Relaxed structures: TiAu4

In TiAu4, one Au atom in 24 was replaced by Ge, Sn or Sb. All runs used one cell of 30 atoms, in which the atoms and the lattice relaxed.

Ge substituting for Au in TiAu4 (C2/m), 1 in 24, relaxed in r2SCAN:
30
Lattice="-3.216 3.2653 -6.0894 3.216 -3.2653 -6.0894 -6.4148 -6.5133 0" pbc="T T T"
Au -5.736 -4.626 -10.124
Ti -3.228 -3.256 -10.134
Au -0.654 -1.933 -10.148
Au -7.725 -3.975 -8.171
Au -3.895 -5.167 -8.098
Au -1.327 -3.941 -8.118
Au 1.329 -2.628 -8.078
Au -5.157 -2.55 -8.102
Au -2.543 -1.348 -8.126
Ti 0 -0.023 -8.114
Au -4.519 -7.227 -6.089
Au -1.904 -5.798 -6.089
Au -5.747 -4.59 -6.089
Au 0.703 -4.636 -6.089
Ti -9.457 -3.2 -6.089
Ti -3.227 -3.237 -6.089
Au -0.693 -1.918 -6.089
Ge -7.151 -1.701 -6.089
Au -4.497 -0.68 -6.089
Au -1.866 0.702 -6.089
Au -3.895 -5.167 -4.081
Au -1.327 -3.941 -4.06
Au 1.329 -2.628 -4.1
Au -5.157 -2.55 -4.077
Au -2.543 -1.348 -4.053
Ti 0 -0.023 -4.065
Au -7.725 -3.975 -4.008
Au -5.736 -4.626 -2.055
Ti -3.228 -3.256 -2.045
Au -0.654 -1.933 -2.031

Ge substituting for Au in TiAu4 (C2/m), 1 in 24, relaxed in PBEsol:
30
Lattice="-3.1946 3.2176 -6.0499 3.1946 -3.2176 -6.0499 -6.38 -6.4259 0" pbc="T T T"
Au -5.71 -4.545 -10.067
Ti -3.199 -3.221 -10.073
Au -0.654 -1.905 -10.084
Au -7.687 -3.899 -8.099
Au -1.313 -3.892 -8.059
Au -5.115 -2.519 -8.057
Au -2.527 -1.326 -8.073
Ti -0.003 -0.008 -8.063
Au -3.868 -5.103 -8.047
Au 1.308 -2.572 -8.041
Au -4.495 -7.117 -6.05
Au -1.877 -5.754 -6.05
Au 0.69 -4.557 -6.05
Au -5.721 -4.52 -6.05
Ti -9.477 -3.169 -6.05
Ti -3.206 -3.199 -6.05
Au -0.686 -1.894 -6.05
Ge -7.068 -1.791 -6.05
Au -4.468 -0.67 -6.05
Au -1.865 0.691 -6.05
Au -3.868 -5.103 -4.053
Au 1.308 -2.572 -4.059
Au -7.687 -3.899 -4.001
Au -1.313 -3.892 -4.04
Au -5.115 -2.519 -4.043
Au -2.527 -1.326 -4.027
Ti -0.003 -0.008 -4.037
Au -5.71 -4.545 -2.033
Ti -3.199 -3.221 -2.027
Au -0.654 -1.905 -2.016

Ge substituting for Au in TiAu4 (C2/m), 1 in 24, relaxed in HSE06:
30
Lattice="-3.2183 3.2651 -6.0689 3.2183 -3.2651 -6.0689 -6.4142 -6.5077 0" pbc="T T T"
Au -5.745 -4.617 -10.085
Ti -3.234 -3.254 -10.106
Au -0.651 -1.935 -10.116
Au -3.9 -5.166 -8.071
Au -7.73 -3.963 -8.146
Au -1.332 -3.942 -8.093
Au 1.327 -2.633 -8.05
Au -5.157 -2.549 -8.068
Au -2.54 -1.349 -8.102
Ti -0.004 -0.025 -8.092
Au -4.529 -7.224 -6.069
Au -1.919 -5.793 -6.069
Au -5.748 -4.581 -6.069
Au 0.702 -4.648 -6.069
Ti -9.413 -3.173 -6.069
Ti -3.218 -3.241 -6.069
Au -0.695 -1.925 -6.069
Ge -7.135 -1.668 -6.069
Au -4.478 -0.681 -6.069
Au -1.857 0.7 -6.069
Au -3.9 -5.166 -4.067
Au 1.327 -2.633 -4.088
Au -5.157 -2.549 -4.07
Au -7.73 -3.963 -3.992
Au -1.332 -3.942 -4.045
Au -2.54 -1.349 -4.035
Ti -0.004 -0.025 -4.046
Au -5.745 -4.617 -2.053
Ti -3.234 -3.254 -2.032
Au -0.651 -1.935 -2.022

Ge substituting for Au in TiAu4 (C2/m), 1 in 24, relaxed in HISS:
30
Lattice="-3.2401 3.2752 -6.0305 3.2401 -3.2752 -6.0305 -6.4094 -6.4803 0" pbc="T T T"
Ti -3.237 -3.259 -10.072
Au -0.639 -1.929 -10.057
Au -5.763 -4.582 -10.018
Au -7.737 -3.925 -8.092
Au -2.54 -1.343 -8.06
Ti -0.011 -0.027 -8.051
Au -3.896 -5.147 -8.028
Au -1.325 -3.932 -8.044
Au 1.336 -2.645 -7.998
Au -5.151 -2.541 -8.014
Au -4.531 -7.198 -6.031
Au -1.931 -5.775 -6.031
Au 0.717 -4.664 -6.031
Au -5.745 -4.561 -6.031
Ti -3.213 -3.229 -6.031
Ti -9.384 -3.111 -6.031
Au -0.688 -1.928 -6.031
Ge -7.156 -1.595 -6.031
Au -4.466 -0.67 -6.031
Au -1.853 0.698 -6.031
Au 1.336 -2.645 -4.063
Au -3.896 -5.147 -4.033
Au -7.737 -3.925 -3.969
Au -1.325 -3.932 -4.017
Au -5.151 -2.541 -4.047
Au -2.54 -1.343 -4.001
Ti -0.011 -0.027 -4.01
Au -5.763 -4.582 -2.043
Ti -3.237 -3.259 -1.989
Au -0.639 -1.929 -2.004

Sn substituting for Au in TiAu4 (C2/m), 1 in 24, relaxed in r2SCAN:
30
Lattice="-3.2202 3.236 -6.1307 3.2202 -3.236 -6.1307 -6.4872 -6.5191 0" pbc="T T T"
Au -5.817 -4.61 -10.187
Ti -3.221 -3.221 -10.157
Au -0.682 -1.919 -10.207
Au -7.826 -3.974 -8.2
Au -1.35 -3.932 -8.153
Au -5.154 -2.552 -8.192
Au 1.31 -2.581 -8.163
Au -2.552 -1.338 -8.166
Ti 0.001 -0.01 -8.168
Au -3.937 -5.169 -8.147
Au -4.597 -7.222 -6.131
Au -1.909 -5.818 -6.131
Au -5.805 -4.617 -6.131
Au 0.671 -4.613 -6.131
Ti -3.259 -3.252 -6.131
Ti 3.196 -3.257 -6.131
Sn -7.118 -1.941 -6.131
Au -0.7 -1.917 -6.131
Au -4.5 -0.684 -6.131
Au -1.881 0.688 -6.131
Au -3.937 -5.169 -4.114
Au -7.826 -3.974 -4.062
Au -1.35 -3.932 -4.108
Au -5.154 -2.552 -4.069
Au 1.31 -2.581 -4.098
Au -2.552 -1.338 -4.095
Ti 0.001 -0.01 -4.094
Au -5.817 -4.61 -2.074
Ti -3.221 -3.221 -2.105
Au -0.682 -1.919 -2.054

Sn substituting for Au in TiAu4 (C2/m), 1 in 24, relaxed in PBEsol:
30
Lattice="-3.199 3.2074 -6.0812 3.199 -3.2074 -6.0812 -6.4316 -6.4486 0" pbc="T T T"
Au -5.772 -4.557 -10.108
Ti -3.194 -3.188 -10.078
Au -0.676 -1.9 -10.127
Au -3.896 -5.122 -8.089
Au -7.757 -3.922 -8.125
Au -1.329 -3.89 -8.092
Au 1.295 -2.554 -8.102
Au -5.109 -2.531 -8.127
Au -2.531 -1.317 -8.097
Ti 0.001 -0.007 -8.103
Au -4.546 -7.142 -6.081
Au -1.899 -5.76 -6.081
Au -5.752 -4.565 -6.081
Au 0.662 -4.562 -6.081
Ti -3.225 -3.218 -6.081
Ti 3.156 -3.23 -6.081
Sn -7.058 -1.921 -6.081
Au -0.687 -1.899 -6.081
Au -4.47 -0.672 -6.081
Au -1.872 0.683 -6.081
Au -3.896 -5.122 -4.073
Au -1.329 -3.89 -4.07
Au 1.295 -2.554 -4.061
Au -2.531 -1.317 -4.065
Ti 0.001 -0.007 -4.06
Au -7.757 -3.922 -4.038
Au -5.109 -2.531 -4.036
Au -5.772 -4.557 -2.054
Ti -3.194 -3.188 -2.085
Au -0.676 -1.9 -2.035

Sn substituting for Au in TiAu4 (C2/m), 1 in 24, relaxed in HSE06:
30
Lattice="-3.2099 3.2367 -6.1351 3.2099 -3.2367 -6.1351 -6.4576 -6.5115 0" pbc="T T T"
Au -5.792 -4.604 -10.186
Ti -3.21 -3.214 -10.16
Au -0.672 -1.923 -10.215
Au -7.786 -3.965 -8.218
Au -1.347 -3.932 -8.16
Au 1.305 -2.59 -8.162
Au -5.139 -2.545 -8.193
Au -2.539 -1.338 -8.176
Ti 0.001 -0.015 -8.176
Au -3.927 -5.163 -8.146
Au -4.58 -7.217 -6.135
Au -1.908 -5.809 -6.135
Au -5.785 -4.6 -6.135
Au 0.678 -4.622 -6.135
Ti -9.649 -3.283 -6.135
Ti -3.245 -3.244 -6.135
Sn -7.097 -1.907 -6.135
Au -0.701 -1.922 -6.135
Au -4.475 -0.687 -6.135
Au -1.871 0.689 -6.135
Au -3.927 -5.163 -4.124
Au -7.786 -3.965 -4.053
Au -1.347 -3.932 -4.11
Au 1.305 -2.59 -4.108
Au -5.139 -2.545 -4.077
Au -2.539 -1.338 -4.094
Ti 0.001 -0.015 -4.095
Au -5.792 -4.604 -2.084
Ti -3.21 -3.214 -2.11
Au -0.672 -1.923 -2.055

Sn substituting for Au in TiAu4 (C2/m), 1 in 24, relaxed in HISS:
30
Lattice="-3.2239 3.2346 -6.1215 3.2239 -3.2346 -6.1215 -6.4446 -6.4663 0" pbc="T T T"
Au -5.791 -4.555 -10.164
Ti -3.208 -3.202 -10.155
Au -0.665 -1.914 -10.191
Au -7.778 -3.92 -8.202
Au -5.133 -2.526 -8.166
Au -2.537 -1.327 -8.166
Ti -0.006 -0.014 -8.17
Au -3.919 -5.132 -8.129
Au -1.34 -3.915 -8.145
Au 1.306 -2.585 -8.144
Au -4.572 -7.167 -6.122
Au -1.896 -5.783 -6.122
Au -5.779 -4.556 -6.122
Au 0.698 -4.614 -6.122
Ti -9.624 -3.221 -6.122
Ti -3.233 -3.23 -6.122
Sn -7.101 -1.871 -6.122
Au -0.697 -1.92 -6.122
Au -4.455 -0.673 -6.122
Au -1.87 0.689 -6.122
Au -3.919 -5.132 -4.114
Au -1.34 -3.915 -4.098
Au 1.306 -2.585 -4.099
Au -5.133 -2.526 -4.077
Au -2.537 -1.327 -4.077
Ti -0.006 -0.014 -4.073
Au -7.778 -3.92 -4.041
Au -5.791 -4.555 -2.079
Ti -3.208 -3.202 -2.088
Au -0.665 -1.914 -2.052

Sb substituting for Au in TiAu4 (C2/m), 1 in 24, relaxed in r2SCAN:
30
Lattice="-3.2501 3.2532 -6.1041 3.2501 -3.2532 -6.1041 -6.5141 -6.5203 0" pbc="T T T"
Au -0.683 -1.93 -10.169
Au -5.892 -4.618 -10.111
Ti -3.248 -3.24 -10.128
Au -7.897 -3.982 -8.202
Au -3.953 -5.179 -8.135
Au -1.351 -3.943 -8.134
Au -5.159 -2.557 -8.141
Au 1.31 -2.625 -8.093
Au -2.549 -1.34 -8.139
Ti -0.006 -0.012 -8.126
Au -4.611 -7.233 -6.104
Au -1.97 -5.782 -6.104
Au 0.677 -4.658 -6.104
Au -5.811 -4.607 -6.104
Ti -9.706 -3.252 -6.104
Ti -3.252 -3.253 -6.104
Au -0.703 -1.917 -6.104
Sb -7.181 -1.8 -6.104
Au -4.44 -0.659 -6.104
Au -1.852 0.725 -6.104
Au -3.953 -5.179 -4.073
Au -1.351 -3.943 -4.074
Au -5.159 -2.557 -4.067
Au 1.31 -2.625 -4.115
Au -2.549 -1.34 -4.069
Ti -0.006 -0.012 -4.082
Au -7.897 -3.982 -4.006
Au -5.892 -4.618 -2.097
Ti -3.248 -3.24 -2.08
Au -0.683 -1.93 -2.039

Sb substituting for Au in TiAu4 (C2/m), 1 in 24, relaxed in PBEsol:
30
Lattice="-3.2196 3.2181 -6.0658 3.2196 -3.2181 -6.0658 -6.4488 -6.4458 0" pbc="T T T"
Au -5.829 -4.556 -10.053
Ti -3.213 -3.205 -10.068
Au -0.673 -1.909 -10.106
Au -3.908 -5.125 -8.084
Au -7.807 -3.926 -8.138
Au -1.33 -3.898 -8.082
Au 1.294 -2.588 -8.052
Au -5.112 -2.53 -8.093
Au -2.528 -1.319 -8.086
Ti -0.005 -0.01 -8.077
Au -4.553 -7.146 -6.066
Au -1.944 -5.731 -6.066
Au -5.756 -4.552 -6.066
Au 0.668 -4.592 -6.066
Ti -9.638 -3.219 -6.066
Ti -3.22 -3.214 -6.066
Au -0.69 -1.9 -6.066
Sb -7.109 -1.819 -6.066
Au -4.416 -0.651 -6.066
Au -1.848 0.71 -6.066
Au 1.294 -2.588 -4.08
Ti -0.005 -0.01 -4.054
Au -3.908 -5.125 -4.047
Au -7.807 -3.926 -3.993
Au -1.33 -3.898 -4.049
Au -5.112 -2.53 -4.038
Au -2.528 -1.319 -4.046
Au -5.829 -4.556 -2.078
Ti -3.213 -3.205 -2.064
Au -0.673 -1.909 -2.026

Sb substituting for Au in TiAu4 (C2/m), 1 in 24, relaxed in HSE06:
30
Lattice="-3.2614 3.2549 -6.0756 3.2614 -3.2549 -6.0756 -6.5128 -6.4997 0" pbc="T T T"
Au -5.9 -4.6 -10.062
Ti -3.25 -3.231 -10.088
Au -0.674 -1.925 -10.124
Au -7.899 -3.949 -8.156
Au -3.952 -5.163 -8.096
Au -1.35 -3.937 -8.099
Au -5.161 -2.552 -8.101
Au 1.317 -2.625 -8.057
Au -2.551 -1.338 -8.105
Ti -0.009 -0.012 -8.092
Au -4.614 -7.215 -6.076
Au -1.972 -5.773 -6.076
Au 0.686 -4.664 -6.076
Au -5.815 -4.59 -6.076
Ti -9.696 -3.217 -6.076
Ti -3.245 -3.247 -6.076
Au -0.702 -1.918 -6.076
Sb -7.182 -1.76 -6.076
Au -4.442 -0.662 -6.076
Au -1.856 0.722 -6.076
Au -3.952 -5.163 -4.056
Au -1.35 -3.937 -4.052
Au -5.161 -2.552 -4.051
Au 1.317 -2.625 -4.094
Ti -0.009 -0.012 -4.059
Au -7.899 -3.949 -3.995
Au -2.551 -1.338 -4.046
Au -5.9 -4.6 -2.089
Ti -3.25 -3.231 -2.063
Au -0.674 -1.925 -2.027

Sb substituting for Au in TiAu4 (C2/m), 1 in 24, relaxed in HISS:
30
Lattice="-3.2829 3.2711 -6.0077 3.2829 -3.2711 -6.0077 -6.5224 -6.4988 0" pbc="T T T"
Au -5.925 -4.607 -9.957
Ti -3.247 -3.23 -9.995
Au -0.659 -1.921 -10.01
Au -7.912 -3.932 -8.054
Au -3.952 -5.163 -8.009
Au -1.348 -3.933 -8.01
Au -5.168 -2.566 -8.019
Au 1.33 -2.639 -7.967
Au -2.561 -1.337 -8.017
Ti -0.01 -0.013 -8.005
Au -4.626 -7.216 -6.008
Au -1.98 -5.771 -6.008
Au 0.705 -4.684 -6.008
Au -5.831 -4.588 -6.008
Ti -9.732 -3.207 -6.008
Ti -3.253 -3.244 -6.008
Au -0.699 -1.921 -6.008
Sb -7.212 -1.709 -6.008
Au -4.462 -0.66 -6.008
Au -1.865 0.717 -6.008
Au -3.952 -5.163 -4.006
Au -7.912 -3.932 -3.961
Au -1.348 -3.933 -4.005
Au -5.168 -2.566 -3.997
Au 1.33 -2.639 -4.049
Au -2.561 -1.337 -3.999
Ti -0.01 -0.013 -4.01
Au -5.925 -4.607 -2.059
Ti -3.247 -3.23 -2.021
Au -0.659 -1.921 -2.005
